Relaxed structures: CaCu2Si2

The amount of Ge in CaCu2Si2 was varied, by putting it in place of one Si atom in cells of 25 and 10 atoms. In each cell the atoms and the lattice relaxed.

CaCu2Si2 (I4/mmm), relaxed in PBE (VASP):
{"group": "I4/mmm", "cell": {"a": 4.075, "c": 9.898}, "sites": [["Ca", "2a", 0, 0, 0], ["Cu", "4d", 0, 0.5, 0.25], ["Si", "4e", 0, 0, 0.3799]]}

CaCu2Si2 (I4/mmm), relaxed in MS2 (VASP):
{"group": "I4/mmm", "cell": {"a": 4.027, "c": 9.8}, "sites": [["Ca", "2a", 0, 0, 0], ["Cu", "4d", 0, 0.5, 0.25], ["Si", "4e", 0, 0, 0.3798]]}

Ge substituting for Si in CaCu2Si2 (I4/mmm), 10% Ge, relaxed in PBE (VASP):
{"group": "I4", "cell": {"a": 9.113, "c": 9.967}, "sites": [["Ca", "2a", 0, 0, 0.8009], ["Ca", "8c", 0.0999, 0.7003, 0.3], ["Cu", "4b", 0, 0.5, 0.0502], ["Cu", "8c", 0.1014, 0.201, 0.5511], ["Cu", "8c", 0.1033, 0.2063, 0.0468], ["Ge", "2a", 0, 0, 0.1799], ["Si", "2a", 0, 0, 0.4252], ["Si", "8c", 0.0984, 0.7002, 0.6813], ["Si", "8c", 0.0997, 0.6998, 0.9193]]}

Ge substituting for Si in CaCu2Si2 (I4/mmm), 25% Ge, relaxed in PBE (VASP) (doubtful):
10
Lattice="-2.0534 -2.0534 -5.0111 2.0534 2.0534 -5.0111 4.0732 -4.0732 0" pbc="T T T"
Ca 0 0 -10.015
Ge 2.037 -2.037 -8.818
Si 0 0 -6.215
Ca 2.037 -2.037 -5.027
Si 0 0 -3.846
Cu 2.094 -4.086 -2.485
Cu 4.086 -2.094 -2.485
Cu -0.013 -1.979 -2.485
Cu 1.979 0.013 -2.485
Si 2.037 -2.037 -1.238

Ge substituting for Si in CaCu2Si2 (I4/mmm), 25% Ge, relaxed in MS2 (VASP):
10
Lattice="-2.0291 -2.0291 -4.9555 2.0291 2.0291 -4.9555 4.0173 -4.0173 0" pbc="T T T"
Ca 0 0 -9.91
Ge 2.009 -2.009 -8.712
Si 0 0 -6.145
Ca 2.009 -2.009 -4.968
Si 0 0 -3.793
Cu 2.046 -4.033 -2.463
Cu -0.016 -1.971 -2.463
Cu 4.033 -2.046 -2.463
Cu 1.971 0.016 -2.463
Si 2.009 -2.009 -1.222
